Relaxed structures: Fe4Pt4Ni

Films of Fe4Pt4Ni were cut with (100) or (110) faces. Each has the bulk's composition, and bare surfaces. Indices refer to the conventional cell of the ordered crystal (I4/mmm). The in-plane lattice was held at the bulk's, and all atoms relaxed.

The (110) surface of Fe4Pt4Ni (I4/mmm), 11.4 Å film, spin-polarized, relaxed in PBEsol:
18
Lattice="3.6361 0 0 -1.818 5.7025 0 0 0 22.5541" pbc="T T F"
Pt 0 0 6.513
Fe 1.818 1.875 6.573
Fe 0 3.828 6.573
Ni 1.818 0 8.409
Pt 0 1.886 8.415
Pt 1.818 3.816 8.415
Pt 0 0 10.313
Fe 1.818 1.933 10.35
Fe 0 3.77 10.35
Pt 1.818 0 12.241
Fe 0 1.933 12.204
Fe 1.818 3.77 12.204
Ni 0 0 14.146
Pt 1.818 1.886 14.139
Pt 0 3.816 14.139
Pt 1.818 0 16.041
Fe 0 1.875 15.981
Fe 1.818 3.828 15.981
